Trigonal LiAgB2C2 from first principles

The starting structure is that of LiBC (P6_3/mmc), with 1/2 of the Li replaced by Ag in one ordered arrangement.

Method
PBE: plane-wave DFT (VASP), gave the structure
MACE-MPA-0: machine-learned potential, relaxed for itself

Computing times, on virtual CPUs of a shared server
Method | k-points | One run
PBE (VASP) | 16×16×5 | 1.7 min on 1 CPU
MACE-MPA-0 | n/a | under 1 s on 1 CPU
One run is the wall time to compute the 6-atom cell from scratch, at fixed geometry with those k-points, plus any analysis of its bands, orbitals and charges, which differs between methods.

A machine-learned potential finds that this structure, once disturbed, distorts and gains at least 77 meV per atom. The density of states is a broadened average over interpolated bands, and can be 20% or more from the value at the Fermi level itself. The formation energy's elemental references include diamond-cubic C.

Structure
{"space_group": "P-3m1 (No. 164)", "abc_angstrom": [2.783, 2.783, 7.925], "angles": [90, 90, 120], "sites": [["Li", "1b", 0, 0, 0.5], ["B", "2d", 0.3333, 0.6667, 0.2793], ["C", "2d", 0.6667, 0.3333, 0.2859], ["Ag", "1a", 0, 0, 0]]}

Properties
Property | PBE | MACE-MPA-0
Formation energy (eV/atom) | −0.014 | −0.008
Volume per atom (Å³) | 8.86 | 9.13
Density of states at E_F (states/eV per atom) | 0.09 | n/a

It has no band gap in PBE, and the states at the Fermi level are mainly C p and Ag d.

Stability
At 0 K, MACE-MPA-0 finds it unstable, with imaginary vibration at the zone centre (down to 79i cm⁻¹).